Trigonal Ca2LaAl9 from first principles

The starting structure is a calculated one from the Alexandria database (agm003540621).

The geometry is from r2SCAN (our DFT code, 500 eV cutoff) under symmetry constraints. Single-point runs followed with the hybrid HSE06 (our DFT code). Values from PBEsol (our DFT code) follow a separate relaxation.

Computing times, on virtual CPUs of a shared AMD EPYC server
Method | k-points | One run
r2SCAN (our DFT code) | 7×7×7 | 78 s on 1 CPU
PBEsol (our DFT code) | 7×7×7 | 38 s on 1 CPU
OFR2 (VASP) | 7×7×7 | not given
SCAN (GPAW) | 7×7×7 | not given
HSE06 (our DFT code) | 7×7×7 | 42 s on 8 CPUs
HSE12+SOC (our DFT code) | 7×7×7 | 3.3 min on 16 CPUs
One run is the wall time to compute the 12-atom cell from scratch, at fixed geometry with those k-points, plus any analysis of its bands, orbitals and charges, which differs between methods.

The resistivity is only the part that phonons cause in a perfect, ordered crystal, by the Boltzmann equation with harmonic phonons and no thermal expansion. In tests, half of 74 compounds measured 1.1 to 2 times r2SCAN's value, or 1.2 to 2.1 times PBEsol's, in part from their defects. A quarter measured more, carbides often several times as much, and a few about a third less than was computed. The mean over directions is the inverse of the mean conductivity, and is near a polycrystal's value. HSE06 tends to make a metal's bands too wide and its moments too large, so a GGA is often nearer to measurement. The density of states is a broadened average over interpolated bands, and can be 20% or more from the value at the Fermi level itself.

Property | r2SCAN | HSE06 | PBEsol
Formation energy (eV/atom) | −0.347 | n/a | −0.321
Volume per atom (Å³) | 20.47 | n/a | 20.18
Resistivity from phonons at 300 K (mean over directions), in μΩ cm | 33.0 | n/a | 31.9
Bulk modulus (GPa) | n/a | n/a | 67
Density of states within 0.4 eV of E_F (states/eV per atom) | 0.43 | 0.38 | 0.46

It has no band gap in r2SCAN. It has none in HSE06 or HSE12+SOC either.

At 0 K, r2SCAN finds no imaginary vibration in a supercell of 96 atoms.

data_Ca2LaAl9
_symmetry_space_group_name_H-M 'R-3m'
_symmetry_Int_Tables_number 166
_cell_length_a 5.644
_cell_length_b 5.644
_cell_length_c 26.715
_cell_angle_alpha 90
_cell_angle_beta 90
_cell_angle_gamma 120
loop_
_atom_site_label
_atom_site_fract_x
_atom_site_fract_y
_atom_site_fract_z
Al1 0 0 0.5
Al2 0 0 0.3353
Al3 0.5024 0.0047 0.0821
Ca1 0 0 0.142
La1 0 0 0